Triclinic MgGeSbAs from first principles

MgGeSbAs was built from MgGeAs2 (I-42d) by replacing 50% of the As by Sb in an ordered pattern, then rearranging the Mg and Ge atoms into a pattern of space group P1.

Method
VASP relaxed the cell in r2SCAN, with PBE PAW potentials (Mg, Ge_d, As, Sb), a 500 eV cutoff, Gaussian smearing of 0.1 eV. That geometry also served for the hybrid HSE06 (VASP). A copy was also relaxed with PBEsol (VASP).

Computing times, on virtual CPUs of a shared Intel Xeon server
Method | k-points | One run
r2SCAN (VASP) | 4×4×4 | not given
r2SCAN (GPAW) | 4×4×4 | 28 min on 8 CPUs
PBEsol (VASP) | 4×4×4 | not given
OFR2 (VASP) | 4×4×4 | not given
HSE06 (VASP) | 4×4×4 | not given
One run is the wall time to compute the 16-atom cell from scratch, at fixed geometry with those k-points, plus any analysis of its bands, orbitals and charges, which differs between methods. HSE06 (VASP) takes its exact exchange from every second k-point along each axis.

HSE06 tends to make a metal's bands too wide and its moments too large, so a GGA is often nearer to measurement. The density of states is a broadened average over interpolated bands, and can be 20% or more from the value at the Fermi level itself.

Structure
The crystal is triclinic (P1). Its primitive cell in extended XYZ format, in Å:
16
Lattice="-3.0708 -3.0443 -6.1177 -3.0635 -3.0754 6.1307 -5.996 5.9756 -0.0201" pbc="T T T"
Mg -6.108 -3.075 2.828
Mg -9.076 -0.075 2.908
Mg -2.981 -0.087 2.796
Mg -3.086 -2.963 0.261
Ge -5.979 2.877 3.021
Ge -6.049 5.868 -0.092
Ge -6.052 0.054 0.221
Ge -3.034 2.912 0.078
Sb -1.619 -1.546 -1.537
Sb -7.505 -1.583 -1.41
Sb -10.547 1.33 -1.502
Sb -4.583 1.425 -1.473
As -7.441 1.486 1.63
As -4.497 -1.586 -4.746
As -4.728 -1.423 1.545
As -7.624 1.354 -4.597

Stability
At 0 K, the machine-learned potential MACE-MPA-0 finds no imaginary vibration at the zone centre. In r2SCAN another ordering, of space group C2, lies 56 meV/atom lower.

Properties
Property | r2SCAN | HSE06 | PBEsol
Formation energy (eV/atom) | −0.169 | n/a | −0.063
Volume per atom (Å³) | 28.08 | n/a | 27.76
Density of states within 0.4 eV of E_F (states/eV per atom) | 0.16 | 0.10 | 0.21

It has no band gap in r2SCAN. It has none in HSE06 either.